Relaxed structures: SrCu2O3

In SrCu2O3, one Cu atom in 12 was replaced by Li, Ag or Au. All runs used one cell of 36 atoms, in which the atoms and the lattice relaxed.

Li substituting for Cu in SrCu2O3 (Cmmm), 1 in 12, relaxed in r2SCAN:
36
Lattice="-3.9188 0 7.0253 5.878 -5.7264 -0.0001 5.878 5.7264 -0.0001" pbc="T T T"
Sr 0.018 -0.027 0.025
Sr 3.898 -0.021 0.022
Sr 7.84 0.037 0.006
Cu 3.888 -3.803 1.757
O 5.898 -3.756 1.757
O 3.994 -1.953 1.756
O 7.837 -1.96 1.756
Li 1.959 -1.943 1.756
Cu 5.895 -1.872 1.754
O 1.959 0.034 1.756
O 5.85 0.025 1.756
O 9.824 0.025 1.756
Cu 1.959 1.875 1.756
Cu 5.909 1.923 1.755
O 7.837 1.908 1.756
O 3.898 1.97 1.755
O 5.802 3.773 1.756
Cu 3.902 3.854 1.758
Sr 0.02 -0.021 3.49
Sr 3.901 -0.027 3.488
Sr 7.834 0.037 3.506
O 3.916 1.954 5.245
Cu 3.917 3.834 5.231
O 1.962 -3.773 5.293
Cu 3.922 -3.846 5.272
O 0 -1.963 5.269
O 3.919 -1.964 5.287
Cu 1.96 -1.893 5.306
Cu 5.878 -1.89 5.269
O -1.96 -0.008 5.258
O 1.96 -0.008 5.28
O 5.878 -0.004 5.269
Cu 1.955 1.881 5.266
Cu 5.878 1.882 5.269
O 0 1.953 5.269
O 1.959 3.763 5.251

Li substituting for Cu in SrCu2O3 (Cmmm), 1 in 12, relaxed in PBEsol:
36
Lattice="-3.9042 0 6.9885 5.856 -5.703 -0.0002 5.856 5.703 -0.0002" pbc="T T T"
Sr 0.017 -0.025 0.025
Sr 3.883 -0.018 0.022
Sr 7.812 0.037 0.008
Cu 3.872 -3.79 1.748
O 5.873 -3.741 1.747
O 7.808 -1.952 1.747
Li 1.952 -1.943 1.747
O 3.98 -1.941 1.746
Cu 5.873 -1.86 1.743
O 1.952 0.024 1.747
O 5.814 0.027 1.747
O 9.801 0.027 1.747
Cu 1.952 1.861 1.747
Cu 5.888 1.913 1.746
O 7.808 1.884 1.747
O 3.886 1.961 1.747
O 5.78 3.762 1.748
Cu 3.887 3.843 1.751
Sr 0.02 -0.018 3.472
Sr 3.887 -0.025 3.469
Sr 7.804 0.037 3.486
Cu 3.907 -3.832 5.241
O 0 -1.952 5.241
Cu 5.856 -1.878 5.241
O -1.954 -0.006 5.231
O 5.856 -0.002 5.241
O 0 1.946 5.241
Cu 1.948 1.871 5.241
O 3.902 1.946 5.22
Cu 5.856 1.873 5.241
O 1.951 3.748 5.225
Cu 3.903 3.822 5.199
O 1.954 -3.757 5.263
O 3.904 -1.955 5.258
Cu 1.953 -1.881 5.283
O 1.954 -0.006 5.251

Li substituting for Cu in SrCu2O3 (Cmmm), 1 in 12, relaxed in HSE06:
36
Lattice="-3.959 0 7.0537 5.9384 -5.6992 -0.0001 5.9384 5.6992 -0.0001" pbc="T T T"
Sr 3.946 -0.028 0.015
Sr 5.95 5.669 0.021
Cu 3.909 -3.782 1.764
O 6.05 -3.725 1.766
O 7.918 -1.957 1.763
Li 1.979 -1.92 1.763
O 4.035 -1.95 1.764
Cu 5.951 -1.858 1.763
O 1.979 0.049 1.763
O 5.92 0.035 1.762
O 9.915 0.035 1.764
Cu 1.979 1.865 1.763
Cu 5.988 1.917 1.762
O 7.918 1.917 1.763
O 3.847 1.974 1.761
O 5.862 3.749 1.762
Cu 3.947 3.842 1.764
Sr 0.013 -0.028 3.512
Sr 3.947 -0.031 3.506
Sr 7.916 0.034 3.534
O 1.984 -3.769 5.31
Cu 3.963 -3.825 5.295
O 0 -1.946 5.29
Cu 1.981 -1.894 5.315
O 3.962 -1.948 5.307
Cu 5.938 -1.892 5.29
O -1.981 -0.011 5.288
O 1.98 -0.011 5.292
O 5.938 -0.008 5.29
O 0 1.93 5.29
Cu 1.975 1.874 5.285
O 3.954 1.93 5.271
Cu 5.938 1.877 5.29
O 1.976 3.751 5.274
Cu 3.957 3.805 5.265
Sr 3.961 0.034 7.046

Ag substituting for Cu in SrCu2O3 (Cmmm), 1 in 12, relaxed in r2SCAN:
36
Lattice="-3.9689 0 7.0017 5.9532 -5.7719 -0.0001 5.9532 5.7719 -0.0001" pbc="T T T"
O 4.133 -1.994 1.748
Cu 5.997 -1.892 1.75
O 5.91 -0.007 1.749
Cu 5.927 1.881 1.75
Cu 3.995 -3.891 1.751
O 5.994 -3.779 1.751
Ag 1.984 -1.945 1.75
O 7.938 -1.931 1.75
O 9.965 -0.007 1.752
O 1.984 0.122 1.75
O 7.938 1.769 1.75
Cu 1.984 1.961 1.75
O 3.928 1.992 1.75
O 5.789 3.777 1.753
Cu 3.925 3.88 1.751
Sr -0.001 0.011 3.506
Sr 3.97 0.012 3.502
Sr 7.937 -0.006 3.521
Cu 3.968 -3.864 5.245
O 1.983 -3.794 5.249
O 3.968 -1.976 5.237
Cu 1.983 -1.904 5.244
O 1.984 0.002 5.247
O 0 -1.969 5.251
Cu 5.953 -1.906 5.251
O -1.984 0.002 5.255
O 5.953 0.002 5.251
Cu 1.985 1.908 5.257
Cu 5.953 1.911 5.251
O 0 1.975 5.251
O 3.97 1.978 5.254
O 1.985 3.796 5.265
Cu 3.97 3.868 5.258
Sr 1.983 -5.76 7
Sr 0 0.011 6.996
Sr 3.969 -0.006 6.982

Ag substituting for Cu in SrCu2O3 (Cmmm), 1 in 12, relaxed in PBEsol:
36
Lattice="-3.9519 0 6.9657 5.9277 -5.7446 -0.0001 5.9277 5.7446 -0.0001" pbc="T T T"
Cu 3.978 -3.875 1.742
O 5.962 -3.767 1.742
O 4.098 -1.985 1.738
Ag 1.976 -1.937 1.741
Cu 5.969 -1.882 1.741
O 7.904 -1.921 1.741
O 5.88 -0.005 1.74
O 9.927 -0.005 1.743
O 1.976 0.107 1.741
O 7.904 1.763 1.741
Cu 1.976 1.947 1.741
Cu 5.902 1.87 1.741
O 3.918 1.978 1.741
O 5.781 3.76 1.744
Cu 3.91 3.863 1.742
Sr -0.002 0.014 3.489
Sr 3.954 0.015 3.484
Sr 7.903 -0.008 3.504
O 1.974 -3.776 5.219
Cu 3.951 -3.847 5.217
O 0 -1.957 5.224
O 3.951 -1.964 5.207
Cu 1.975 -1.891 5.214
Cu 5.928 -1.894 5.224
O -1.976 0.003 5.229
O 1.976 0.003 5.22
O 5.928 0.003 5.224
Cu 1.977 1.898 5.231
Cu 5.928 1.9 5.224
O 0 1.965 5.224
O 3.953 1.968 5.229
O 1.977 3.781 5.241
Cu 3.953 3.853 5.234
Sr 3.952 -0.008 6.944
Sr 1.973 -5.729 6.964
Sr 0.002 0.014 6.959

Ag substituting for Cu in SrCu2O3 (Cmmm), 1 in 12, relaxed in HSE06:
36
Lattice="-4.0081 0 7.0433 6.012 -5.7474 0 6.012 5.7474 0" pbc="T T T"
Cu 4.028 -3.872 1.762
O 6.122 -3.748 1.762
Ag 2.004 -1.961 1.761
O 4.254 -1.97 1.759
O 8.016 -1.958 1.761
Cu 6.073 -1.874 1.76
O 5.987 -0.027 1.758
O 10.045 -0.027 1.764
O 2.004 0.107 1.761
O 8.016 1.747 1.761
Cu 2.004 1.93 1.761
Cu 5.992 1.875 1.76
O 3.898 2 1.759
O 5.766 3.777 1.762
Cu 3.947 3.873 1.762
Sr -0.004 0.002 3.532
Sr 4.012 0.002 3.526
Sr 8.016 0.022 3.552
O 2.006 -3.784 5.29
Cu 4.01 -3.839 5.282
O 4.01 -1.955 5.276
O 0 -1.948 5.282
Cu 2.004 -1.899 5.277
Cu 6.012 -1.9 5.282
O -2.004 0.005 5.29
O 2.003 0.005 5.275
O 6.012 0.006 5.282
Cu 2.002 1.908 5.283
Cu 6.012 1.913 5.282
O 0 1.96 5.282
O 4.006 1.964 5.275
O 2.002 3.792 5.289
Cu 4.008 3.849 5.288
Sr 0.004 0.002 7.033
Sr 4.008 0.022 7.013
Sr 8.012 0.002 7.039

Au substituting for Cu in SrCu2O3 (Cmmm), 1 in 12, relaxed in r2SCAN:
36
Lattice="-3.9759 0 7.0033 5.9639 -5.7704 0 5.9639 5.7704 0" pbc="T T T"
O 4.049 -2 1.748
Cu 4.037 -3.911 1.75
O 6.001 -3.798 1.75
Au 1.988 -1.925 1.751
Cu 5.994 -1.903 1.751
O 7.952 -1.938 1.751
O 5.954 -0.018 1.75
O 9.949 -0.018 1.751
O 1.988 0.089 1.751
O 7.952 1.849 1.751
Cu 5.903 1.859 1.751
Cu 1.988 1.962 1.751
O 3.939 1.972 1.751
O 5.891 3.771 1.754
Cu 3.946 3.868 1.75
Sr -0.014 0.019 3.522
Sr 3.989 0.021 3.523
Sr 7.953 -0.015 3.518
Cu 3.973 -3.855 5.247
O 1.985 -3.795 5.243
O 3.975 -1.965 5.238
Cu 1.987 -1.902 5.24
O 1.987 0.007 5.243
O 0 -1.961 5.252
Cu 5.964 -1.905 5.252
O -1.987 0.007 5.262
O 5.964 0.006 5.252
Cu 1.991 1.915 5.258
Cu 5.964 1.917 5.252
O 0 1.973 5.252
O 3.979 1.976 5.262
O 1.989 3.805 5.267
Cu 3.977 3.869 5.265
Sr 0.014 0.019 6.983
Sr 3.975 -0.015 6.987
Sr 7.939 0.021 6.982

Au substituting for Cu in SrCu2O3 (Cmmm), 1 in 12, relaxed in PBEsol:
36
Lattice="-3.9588 0 6.9663 5.9381 -5.7455 0 5.9381 5.7455 0" pbc="T T T"
Cu 4.018 -3.897 1.741
O 5.973 -3.784 1.741
O 4.028 -1.995 1.739
Au 1.979 -1.916 1.742
Cu 5.968 -1.893 1.743
O 7.918 -1.928 1.742
O 5.931 -0.019 1.741
O 9.904 -0.019 1.742
O 1.979 0.087 1.742
Cu 5.879 1.848 1.742
O 7.918 1.837 1.742
Cu 1.979 1.951 1.742
O 3.924 1.962 1.742
O 5.869 3.751 1.744
Cu 3.929 3.852 1.74
Sr -0.015 0.021 3.505
Sr 3.973 0.024 3.505
Sr 7.919 -0.016 3.501
O 1.977 -3.779 5.214
Cu 3.956 -3.84 5.219
O 0 -1.95 5.225
O 3.958 -1.955 5.208
Cu 1.978 -1.89 5.209
Cu 5.938 -1.894 5.225
O -1.978 0.008 5.235
O 1.978 0.008 5.214
O 5.938 0.006 5.225
Cu 1.982 1.905 5.23
Cu 5.938 1.907 5.225
O 0 1.964 5.225
O 3.961 1.967 5.235
O 1.98 3.791 5.241
Cu 3.96 3.855 5.241
Sr 0.015 0.021 6.945
Sr 3.957 -0.016 6.948
Sr 7.903 0.024 6.944

Au substituting for Cu in SrCu2O3 (Cmmm), 1 in 12, relaxed in HSE06:
36
Lattice="-4.0064 0 7.0504 6.0099 -5.7431 0.0001 6.0099 5.7431 0.0001" pbc="T T T"
Cu 4.09 -3.889 1.763
O 6.09 -3.798 1.762
O 4.007 -1.963 1.762
Au 2.003 -1.929 1.763
Cu 6.035 -1.904 1.763
O 8.013 -1.941 1.763
O 6.013 -0.03 1.761
O 10.013 -0.03 1.765
O 2.003 0.065 1.763
Cu 2.003 1.938 1.763
O 3.927 1.945 1.764
Cu 5.927 1.854 1.763
O 8.013 1.854 1.763
Cu 3.982 3.84 1.763
O 6.009 3.78 1.763
Sr -0.023 0.017 3.546
Sr 8.014 -0.002 3.531
Sr 4.029 0.018 3.55
O 2 -3.778 5.283
Cu 4.004 -3.831 5.287
O 0 -1.943 5.288
Cu 2.004 -1.892 5.279
O 4.006 -1.948 5.281
Cu 6.01 -1.896 5.288
O -2.004 0.011 5.301
O 2.004 0.011 5.275
O 6.01 0.01 5.288
Cu 2.006 1.912 5.289
Cu 6.01 1.915 5.288
O 0 1.962 5.288
O 4.01 1.965 5.293
O 2.004 3.795 5.295
Cu 4.006 3.851 5.297
Sr 0.024 0.017 7.03
Sr 4.006 -0.002 7.045
Sr 7.991 0.018 7.026
